Relaxed structures: MgAg2GeSe4

In MgAg2GeSe4, one Ag atom in 8 (site 2 of 2) was replaced by Na, Zn or Pb. All runs used one cell of 32 atoms, in which the atoms and the lattice relaxed.

MgAg2GeSe4 (I-4), relaxed in r2SCAN+rVV10:
{"group": "I-4", "cell": {"a": 5.999, "c": 11.307}, "sites": [["Ag", "2a", 0, 0, 0], ["Ag", "2d", 0, 0.5, 0.75], ["Ge", "2c", 0, 0.5, 0.25], ["Mg", "2b", 0, 0, 0.5], ["Se", "8g", 0.2251, 0.2666, 0.37]]}

MgAg2GeSe4 (I-4), relaxed in HSE12:
{"group": "I-4", "cell": {"a": 6.038, "c": 11.399}, "sites": [["Ag", "2a", 0, 0, 0], ["Ag", "2d", 0, 0.5, 0.75], ["Ge", "2c", 0, 0.5, 0.25], ["Mg", "2b", 0, 0, 0.5], ["Se", "8g", 0.2211, 0.2681, 0.3694]]}

Na substituting for Ag (site 2 of 2) in MgAg2GeSe4 (I-4), 1 in 8, relaxed in r2SCAN:
{"group": "I-4", "cell": {"a": 8.636, "c": 22.393}, "sites": [["Ag", "2a", 0, 0, 0], ["Ag", "2b", 0, 0, 0.5], ["Ag", "2c", 0, 0.5, 0.25], ["Ag", "8g", 0.2464, 0.2501, 0.1254], ["Ge", "4e", 0, 0, 0.252], ["Ge", "4f", 0, 0.5, 0.5013], ["Mg", "8g", 0.2462, 0.7466, 0.1239], ["Na", "2d", 0, 0.5, 0.75], ["Se", "8g", 0.0025, 0.2735, 0.441], ["Se", "8g", 0.0049, 0.2714, 0.9391], ["Se", "8g", 0.0053, 0.7731, 0.1911], ["Se", "8g", 0.0063, 0.7789, 0.6865]]}

Na substituting for Ag (site 2 of 2) in MgAg2GeSe4 (I-4), 1 in 8, relaxed in PBEsol:
{"group": "I-4", "cell": {"a": 8.509, "c": 22.544}, "sites": [["Ag", "2a", 0, 0, 0], ["Ag", "2b", 0, 0, 0.5], ["Ag", "2c", 0, 0.5, 0.25], ["Ag", "8g", 0.2453, 0.249, 0.1255], ["Ge", "4e", 0, 0, 0.2525], ["Ge", "4f", 0, 0.5, 0.5015], ["Mg", "8g", 0.2446, 0.7453, 0.1235], ["Na", "2d", 0, 0.5, 0.75], ["Se", "8g", 0.0019, 0.2666, 0.9391], ["Se", "8g", 0.0021, 0.7689, 0.1915], ["Se", "8g", 0.0023, 0.7306, 0.4412], ["Se", "8g", 0.0037, 0.7767, 0.6854]]}

Na substituting for Ag (site 2 of 2) in MgAg2GeSe4 (I-4), 1 in 8, relaxed in r2SCAN+rVV10:
{"group": "I-4", "cell": {"a": 8.6, "c": 22.221}, "sites": [["Ag", "2a", 0, 0, 0], ["Ag", "2b", 0, 0, 0.5], ["Ag", "2c", 0, 0.5, 0.25], ["Ag", "8g", 0.2462, 0.2502, 0.1255], ["Ge", "4e", 0, 0, 0.252], ["Ge", "4f", 0, 0.5, 0.5013], ["Mg", "8g", 0.2461, 0.7466, 0.1239], ["Na", "2d", 0, 0.5, 0.75], ["Se", "8g", 0.0021, 0.2728, 0.441], ["Se", "8g", 0.0045, 0.2706, 0.939], ["Se", "8g", 0.0051, 0.7724, 0.1911], ["Se", "8g", 0.006, 0.778, 0.6864]]}

Na substituting for Ag (site 2 of 2) in MgAg2GeSe4 (I-4), 1 in 8, relaxed in HSE12:
{"group": "I-4", "cell": {"a": 8.642, "c": 22.475}, "sites": [["Ag", "2a", 0, 0, 0], ["Ag", "2b", 0, 0, 0.5], ["Ag", "2c", 0, 0.5, 0.25], ["Ag", "8g", 0.2475, 0.2499, 0.1255], ["Ge", "4e", 0, 0, 0.2517], ["Ge", "4f", 0, 0.5, 0.5011], ["Mg", "8g", 0.2465, 0.7469, 0.124], ["Na", "2d", 0, 0.5, 0.75], ["Se", "8g", 0.0036, 0.2754, 0.441], ["Se", "8g", 0.0058, 0.2737, 0.9394], ["Se", "8g", 0.006, 0.7751, 0.1911], ["Se", "8g", 0.0074, 0.7801, 0.6872]]}

Na substituting for Ag (site 2 of 2) in MgAg2GeSe4 (I-4), 1 in 8, relaxed in HSE06:
{"group": "I-4", "cell": {"a": 8.647, "c": 22.533}, "sites": [["Ag", "2a", 0, 0, 0], ["Ag", "2b", 0, 0, 0.5], ["Ag", "2c", 0, 0.5, 0.25], ["Ag", "8g", 0.2473, 0.2498, 0.1255], ["Ge", "4e", 0, 0, 0.2518], ["Ge", "4f", 0, 0.5, 0.5011], ["Mg", "8g", 0.2464, 0.7467, 0.124], ["Na", "2d", 0, 0.5, 0.75], ["Se", "8g", 0.0031, 0.2748, 0.441], ["Se", "8g", 0.0055, 0.273, 0.9393], ["Se", "8g", 0.0057, 0.7745, 0.1911], ["Se", "8g", 0.0071, 0.7797, 0.687]]}

Zn substituting for Ag (site 2 of 2) in MgAg2GeSe4 (I-4), 1 in 8, relaxed in r2SCAN:
{"group": "I-4", "cell": {"a": 8.444, "c": 23.131}, "sites": [["Ag", "2a", 0, 0, 0], ["Ag", "2b", 0, 0, 0.5], ["Ag", "2c", 0, 0.5, 0.25], ["Ag", "8g", 0.2449, 0.2533, 0.626], ["Ge", "4e", 0, 0, 0.2482], ["Ge", "4f", 0, 0.5, 0.003], ["Mg", "8g", 0.243, 0.252, 0.876], ["Se", "8g", 0.0016, 0.2722, 0.9428], ["Se", "8g", 0.0043, 0.2678, 0.4381], ["Se", "8g", 0.0048, 0.7684, 0.1883], ["Se", "8g", 0.0065, 0.751, 0.6931], ["Zn", "2d", 0, 0.5, 0.75]]}

Zn substituting for Ag (site 2 of 2) in MgAg2GeSe4 (I-4), 1 in 8, relaxed in PBEsol:
{"group": "I-4", "cell": {"a": 8.335, "c": 23.198}, "sites": [["Ag", "2a", 0, 0, 0], ["Ag", "2b", 0, 0, 0.5], ["Ag", "2c", 0, 0.5, 0.25], ["Ag", "8g", 0.2451, 0.2536, 0.6265], ["Ge", "4e", 0, 0, 0.2482], ["Ge", "4f", 0, 0.5, 0.003], ["Mg", "8g", 0.2431, 0.2517, 0.8765], ["Se", "8g", 0.0002, 0.2634, 0.4381], ["Se", "8g", 0.0024, 0.764, 0.1883], ["Se", "8g", 0.0025, 0.7317, 0.9426], ["Se", "8g", 0.0043, 0.7497, 0.6927], ["Zn", "2d", 0, 0.5, 0.75]]}

Zn substituting for Ag (site 2 of 2) in MgAg2GeSe4 (I-4), 1 in 8, relaxed in r2SCAN+rVV10:
{"group": "I-4", "cell": {"a": 8.401, "c": 23.007}, "sites": [["Ag", "2a", 0, 0, 0], ["Ag", "2b", 0, 0, 0.5], ["Ag", "2c", 0, 0.5, 0.25], ["Ag", "8g", 0.2446, 0.2535, 0.6262], ["Ge", "4e", 0, 0, 0.2483], ["Ge", "4f", 0, 0.5, 0.0031], ["Mg", "8g", 0.243, 0.252, 0.8761], ["Se", "8g", 0.0011, 0.2716, 0.9428], ["Se", "8g", 0.0038, 0.2669, 0.4379], ["Se", "8g", 0.0047, 0.7677, 0.1882], ["Se", "8g", 0.0066, 0.751, 0.6931], ["Zn", "2d", 0, 0.5, 0.75]]}

Zn substituting for Ag (site 2 of 2) in MgAg2GeSe4 (I-4), 1 in 8, relaxed in HSE06:
{"group": "I-4", "cell": {"a": 8.463, "c": 23.231}, "sites": [["Ag", "2a", 0, 0, 0], ["Ag", "2b", 0, 0, 0.5], ["Ag", "2c", 0, 0.5, 0.25], ["Ag", "8g", 0.2453, 0.254, 0.6259], ["Ge", "4e", 0, 0, 0.2479], ["Ge", "4f", 0, 0.5, 0.0028], ["Mg", "8g", 0.2436, 0.252, 0.876], ["Se", "8g", 0.0029, 0.2734, 0.9429], ["Se", "8g", 0.0047, 0.2694, 0.4384], ["Se", "8g", 0.0056, 0.7691, 0.1885], ["Se", "8g", 0.0067, 0.7537, 0.6934], ["Zn", "2d", 0, 0.5, 0.75]]}

Pb substituting for Ag (site 2 of 2) in MgAg2GeSe4 (I-4), 1 in 8, relaxed in r2SCAN:
{"group": "I-4", "cell": {"a": 8.726, "c": 22.396}, "sites": [["Ag", "2a", 0, 0, 0], ["Ag", "2b", 0, 0, 0.5], ["Ag", "2c", 0, 0.5, 0.25], ["Ag", "8g", 0.239, 0.2488, 0.1238], ["Ge", "4e", 0, 0, 0.2501], ["Ge", "4f", 0, 0.5, 0.5019], ["Mg", "8g", 0.2414, 0.7455, 0.1213], ["Pb", "2d", 0, 0.5, 0.75], ["Se", "8g", 0.0014, 0.2735, 0.4425], ["Se", "8g", 0.0049, 0.2707, 0.9394], ["Se", "8g", 0.0059, 0.7852, 0.6813], ["Se", "8g", 0.0072, 0.7668, 0.1909]]}

Pb substituting for Ag (site 2 of 2) in MgAg2GeSe4 (I-4), 1 in 8, relaxed in PBEsol:
{"group": "I-4", "cell": {"a": 8.582, "c": 22.617}, "sites": [["Ag", "2a", 0, 0, 0], ["Ag", "2b", 0, 0, 0.5], ["Ag", "2c", 0, 0.5, 0.25], ["Ag", "8g", 0.2387, 0.248, 0.1241], ["Ge", "4e", 0, 0, 0.2498], ["Ge", "4f", 0, 0.5, 0.502], ["Mg", "8g", 0.2394, 0.7442, 0.1208], ["Pb", "2d", 0, 0.5, 0.75], ["Se", "8g", 0.0019, 0.2656, 0.9394], ["Se", "8g", 0.0034, 0.7847, 0.6805], ["Se", "8g", 0.0034, 0.7311, 0.4426], ["Se", "8g", 0.0037, 0.7618, 0.1911]]}

Pb substituting for Ag (site 2 of 2) in MgAg2GeSe4 (I-4), 1 in 8, relaxed in r2SCAN+rVV10:
{"group": "I-4", "cell": {"a": 8.708, "c": 22.107}, "sites": [["Ag", "2a", 0, 0, 0], ["Ag", "2b", 0, 0, 0.5], ["Ag", "2c", 0, 0.5, 0.25], ["Ag", "8g", 0.2387, 0.2488, 0.1243], ["Ge", "4e", 0, 0, 0.2504], ["Ge", "4f", 0, 0.5, 0.502], ["Mg", "8g", 0.241, 0.7456, 0.1211], ["Pb", "2d", 0, 0.5, 0.75], ["Se", "8g", 0.0007, 0.2728, 0.4423], ["Se", "8g", 0.0043, 0.2698, 0.9393], ["Se", "8g", 0.0059, 0.785, 0.6808], ["Se", "8g", 0.0074, 0.7666, 0.1911]]}

Pb substituting for Ag (site 2 of 2) in MgAg2GeSe4 (I-4), 1 in 8, relaxed in HSE06:
{"group": "I-4", "cell": {"a": 8.738, "c": 22.557}, "sites": [["Ag", "2a", 0, 0, 0], ["Ag", "2b", 0, 0, 0.5], ["Ag", "2c", 0, 0.5, 0.25], ["Ag", "8g", 0.241, 0.248, 0.124], ["Ge", "4e", 0, 0, 0.2502], ["Ge", "4f", 0, 0.5, 0.5013], ["Mg", "8g", 0.2421, 0.7469, 0.1216], ["Pb", "2d", 0, 0.5, 0.75], ["Se", "8g", 0.0024, 0.2753, 0.4419], ["Se", "8g", 0.0054, 0.2727, 0.9401], ["Se", "8g", 0.0069, 0.785, 0.6825], ["Se", "8g", 0.0075, 0.7698, 0.1907]]}
